Relaxed structures: InAl5N4As2

In InAl5N4As2, one Al atom in 10 (site 2 of 3) was replaced by B or Zn. All runs used one cell of 24 atoms, in which the atoms and the lattice relaxed.

InAl5N4As2 (R3), relaxed in PBEsol:
{"group": "R3", "cell": {"a": 6.019, "c": 18.116}, "sites": [["Al", "3a", 0, 0, 0.0193], ["Al", "3a", 0, 0, 0.7065], ["Al", "9b", 0.0304, 0.6674, 0.1499], ["As", "3a", 0, 0, 0.2118], ["As", "3a", 0, 0, 0.8802], ["In", "3a", 0, 0, 0.3526], ["N", "3a", 0, 0, 0.4786], ["N", "9b", 0.0541, 0.7198, 0.7137]]}

InAl5N4As2 (R3), relaxed in r2SCAN+D3(BJ)-ATM:
{"group": "R3", "cell": {"a": 6.0, "c": 18.057}, "sites": [["Al", "3a", 0, 0, 0.0188], ["Al", "3a", 0, 0, 0.7065], ["Al", "9b", 0.0307, 0.6676, 0.15], ["As", "3a", 0, 0, 0.2116], ["As", "3a", 0, 0, 0.88], ["In", "3a", 0, 0, 0.3523], ["N", "3a", 0, 0, 0.4788], ["N", "9b", 0.0548, 0.7206, 0.714]]}

InAl5N4As2 (R3), relaxed in HSE06:
{"group": "R3", "cell": {"a": 6.009, "c": 18.131}, "sites": [["Al", "3a", 0, 0, 0.0193], ["Al", "3a", 0, 0, 0.707], ["Al", "9b", 0.0312, 0.6679, 0.1497], ["As", "3a", 0, 0, 0.2118], ["As", "3a", 0, 0, 0.8798], ["In", "3a", 0, 0, 0.3527], ["N", "3a", 0, 0, 0.4783], ["N", "9b", 0.0539, 0.7201, 0.714]]}

B substituting for Al (site 2 of 3) in InAl5N4As2 (R3), 1 in 10, relaxed in r2SCAN:
24
Lattice="-5.9221 0.0466 -0.0225 -3.0015 5.1592 0.0048 2.8996 1.6504 -12.2038" pbc="T T T"
In -2.357 5.185 -11.991
B -3.042 1.731 -11.498
Al -0.062 3.354 -11.369
N 1.392 2.119 -11.3
N -1.899 2.738 -11.299
N 0.025 5.292 -11.315
N -3.075 5.124 -9.892
Al -4.901 5.258 -9.663
Al 0.888 1.495 -9.489
Al -2.265 3.495 -9.539
As -0.101 3.414 -8.446
As -3.037 1.662 -8.267
Al -5.973 3.457 -5.808
In -2.992 1.717 -5.724
N 0.653 1.733 -5.253
N -4.877 4.895 -5.267
N -1.851 3.667 -5.233
Al -3.024 5.144 -5.209
N -3.011 1.695 -3.437
Al -4.816 1.761 -3.388
Al -5.113 5.285 -3.377
Al -2.134 3.265 -3.348
As -3.04 5.139 -2.259
As -6.007 3.435 -2.174

B substituting for Al (site 2 of 3) in InAl5N4As2 (R3), 1 in 10, relaxed in PBEsol:
24
Lattice="-5.9191 0.0503 -0.0532 -3.0031 5.1574 -0.0092 2.8333 1.6434 -12.0898" pbc="T T T"
In -2.352 5.178 -11.915
B -3.061 1.729 -11.488
N -1.911 2.72 -11.251
Al -0.08 3.342 -11.329
N -0.016 5.282 -11.259
N 1.377 2.123 -11.219
N -3.11 5.116 -9.843
Al -4.939 5.257 -9.635
Al -2.302 3.481 -9.493
Al 0.853 1.493 -9.416
As -0.145 3.412 -8.369
As -3.073 1.65 -8.208
Al -6.013 3.459 -5.788
In -3.028 1.718 -5.673
N 0.611 1.728 -5.201
N -1.899 3.669 -5.183
N -4.914 4.898 -5.238
Al -3.065 5.143 -5.224
N -3.066 1.69 -3.395
Al -4.879 1.754 -3.359
Al -2.211 3.28 -3.297
Al -5.15 5.281 -3.341
As -6.077 3.434 -2.156
As -3.1 5.142 -2.151

B substituting for Al (site 2 of 3) in InAl5N4As2 (R3), 1 in 10, relaxed in r2SCAN+D3(BJ)-ATM:
24
Lattice="-5.9042 0.0475 -0.0462 -2.9932 5.1427 -0.0078 2.8412 1.6456 -12.084" pbc="T T T"
In -2.361 5.164 -11.902
B -3.046 1.727 -11.455
Al -0.071 3.342 -11.325
N 1.372 2.116 -11.208
N -1.902 2.732 -11.234
N 0.009 5.269 -11.239
N -3.089 5.106 -9.815
Al -4.914 5.234 -9.606
Al -2.274 3.481 -9.471
Al 0.856 1.497 -9.403
As -0.131 3.404 -8.357
As -3.056 1.655 -8.209
Al -5.989 3.448 -5.782
In -3.014 1.713 -5.679
N 0.616 1.726 -5.198
N -1.883 3.659 -5.184
N -4.894 4.882 -5.232
Al -3.049 5.129 -5.198
N -3.047 1.69 -3.391
Al -4.85 1.755 -3.359
Al -2.179 3.263 -3.305
Al -5.134 5.269 -3.345
As -6.044 3.427 -2.158
As -3.077 5.127 -2.199

B substituting for Al (site 2 of 3) in InAl5N4As2 (R3), 1 in 10, relaxed in HSE06:
24
Lattice="-5.9113 0.048 -0.0067 -2.9973 5.1545 0.0164 2.9266 1.6396 -12.261" pbc="T T T"
In -2.325 5.194 -12.027
B -3.029 1.728 -11.506
Al -0.058 3.344 -11.366
N 1.403 2.119 -11.337
N -1.884 2.716 -11.32
N 0.015 5.285 -11.346
N -3.059 5.117 -9.945
Al -4.878 5.267 -9.692
Al -2.262 3.488 -9.576
Al 0.908 1.479 -9.531
As -0.086 3.408 -8.49
As -3.012 1.658 -8.282
Al -5.941 3.448 -5.808
In -2.964 1.71 -5.735
N -5.231 1.773 -5.288
N -1.827 3.653 -5.254
N -4.849 4.888 -5.28
Al -2.996 5.132 -5.21
N -2.976 1.685 -3.462
Al -4.776 1.756 -3.401
Al -2.097 3.251 -3.368
Al -5.082 5.27 -3.389
As -3.006 5.124 -2.276
As -5.962 3.421 -2.168

Zn substituting for Al (site 2 of 3) in InAl5N4As2 (R3), 1 in 10, spin-polarized, relaxed in r2SCAN:
24
Lattice="-5.9864 0 0 -2.9932 5.1844 0 2.9932 1.7281 -11.9832" pbc="T T T"
In -2.993 5.184 -11.826
Zn -2.993 1.728 -11.432
Al 0 3.456 -10.985
N 0.894 1.802 -10.942
N -1.88 3.509 -10.942
N -5 5.058 -10.942
Al 0.822 1.473 -9.086
Al -2.128 3.736 -9.086
Al -4.68 5.16 -9.086
As -2.993 1.728 -8.264
N -2.993 5.184 -8.282
As 0 3.456 -8.125
Al -2.993 5.184 -6.053
In -2.993 1.728 -5.779
Al -5.986 3.456 -5.712
N 0.645 1.68 -5.337
N -1.861 3.786 -5.337
N -4.77 4.903 -5.337
Al -4.833 1.601 -3.523
N -2.993 1.728 -3.538
Al -2.184 3.385 -3.523
Al -4.956 5.383 -3.523
As -5.986 3.456 -2.399
As -2.993 5.184 -2.062

Zn substituting for Al (site 2 of 3) in InAl5N4As2 (R3), 1 in 10, spin-polarized, relaxed in PBEsol:
24
Lattice="-5.9765 0 0 -2.9882 5.1758 0 2.9882 1.7253 -11.9764" pbc="T T T"
In -2.988 5.176 -11.83
Zn -2.988 1.725 -11.398
Al 0 3.451 -10.979
N 0.904 1.793 -10.946
N -1.888 3.497 -10.946
N -4.993 5.062 -10.946
Al 0.819 1.467 -9.084
Al -2.127 3.733 -9.084
Al -4.668 5.151 -9.084
As -2.988 1.725 -8.254
N -2.988 5.176 -8.25
As 0 3.451 -8.115
Al -2.988 5.176 -6.084
In -2.988 1.725 -5.771
Al -5.976 3.451 -5.692
N 0.647 1.672 -5.343
N -1.864 3.779 -5.343
N -4.76 4.901 -5.343
Al -4.83 1.575 -3.523
N -2.988 1.725 -3.529
Al -2.197 3.395 -3.523
Al -4.926 5.381 -3.523
As -5.976 3.451 -2.407
As -2.988 5.176 -2.026

Zn substituting for Al (site 2 of 3) in InAl5N4As2 (R3), 1 in 10, spin-polarized, relaxed in r2SCAN+D3(BJ)-ATM:
24
Lattice="-5.9681 0 0 -2.9841 5.1685 0 2.9841 1.7228 -11.9415" pbc="T T T"
In -2.984 5.169 -11.789
Zn -2.984 1.723 -11.391
Al 0 3.446 -10.953
N 0.892 1.795 -10.908
N -1.876 3.498 -10.908
N -4.985 5.044 -10.908
Al 0.819 1.469 -9.055
Al -2.121 3.725 -9.055
Al -4.666 5.143 -9.055
As -2.984 1.723 -8.235
N -2.984 5.169 -8.243
As 0 3.446 -8.094
Al -2.984 5.169 -6.046
In -2.984 1.723 -5.758
Al -5.968 3.446 -5.691
N 0.645 1.673 -5.32
N -1.858 3.774 -5.32
N -4.755 4.891 -5.32
Al -4.82 1.591 -3.509
N -2.984 1.723 -3.513
Al -2.18 3.379 -3.509
Al -4.936 5.367 -3.509
As -5.968 3.446 -2.392
As -2.984 5.169 -2.044
